Computed properties of CaMgP2Te5Se (P1)

CaMgP2Te5Se was derived from CaMgP2Se6 (R3) by replacing 83.3% of the Se by Te in an ordered pattern.

Method
The geometry is from HSE06+D3 (VASP, 450 eV cutoff). Values from r2SCAN+D3(BJ) (VASP) follow a separate relaxation.

Computing times, on virtual CPUs of a shared Intel Xeon server
Method | k-points | One run
HSE06+D3 (VASP) | 3×3×3 | 7.5 min on 16 CPUs
r2SCAN+D3(BJ) (VASP) | 4×4×4 | 6.6 min on 2 CPUs
PBE0 (VASP) | 3×3×3 | 4 min on 16 CPUs
One run is the wall time to compute the 10-atom cell from scratch, at fixed geometry with those k-points, plus any analysis of its bands, orbitals and charges, which differs between methods. Semilocal runs correct the energies, forces and stresses of HSE06+D3 (VASP) for a coarse k-mesh, and a single run's time leaves them out.

Spin-orbit coupling is left out of the properties listed below, though the crystal holds Te. The formation energy's elemental references include orthorhombic P. HSE06+D3 (VASP): In tests on layered crystals, this functional mostly had a layer's own lattice within 1%, but put the layers 2 to 3% too far apart. The HSE06+D3 k-mesh is coarse, which can put its gap about 0.05 eV off.

Properties
Band gap (eV): HSE06+D3 gives 2.04, r2SCAN+D3(BJ) gives 1.53
Formation energy (eV/atom): r2SCAN+D3(BJ) gives −0.583
Volume per atom (Å³): HSE06+D3 gives 31.07, r2SCAN+D3(BJ) gives 30.50

PBE0 typically makes a semiconductor's gap 0.5 eV too wide. The hybrid PBE0 in the program VASP disagrees on the band gap, giving 2.71 eV.

Stability
At 0 K, the machine-learned potential MACE-MPA-0+D3(BJ) finds no imaginary vibration in a supercell of 80 atoms. Its HSE06+D3 energy of mixing from CaMgP2Se6 and CaMgP2Te6 in the R3 structure is +5 meV/atom.

Structure
data_CaMgP2Te5Se
_symmetry_space_group_name_H-M 'P1'
_symmetry_Int_Tables_number 1
_cell_length_a 6.981
_cell_length_b 7.025
_cell_length_c 8.256
_cell_angle_alpha 65.36
_cell_angle_beta 66.49
_cell_angle_gamma 60.56
loop_
_atom_site_label
_atom_site_fract_x
_atom_site_fract_y
_atom_site_fract_z
Mg1 0.3445 0.3474 0.9723
P1 0.6099 0.6158 0.1489
P2 0.7137 0.7214 0.8409
Ca1 0.9986 0.979 0.0348
Te1 0.525 0.9279 0.2591
Te2 0.9356 0.2891 0.2544
Se1 0.3099 0.5378 0.2256
Te3 0.755 0.422 0.7384
Te4 0.4177 0.0836 0.7351
Te5 0.0745 0.7603 0.7373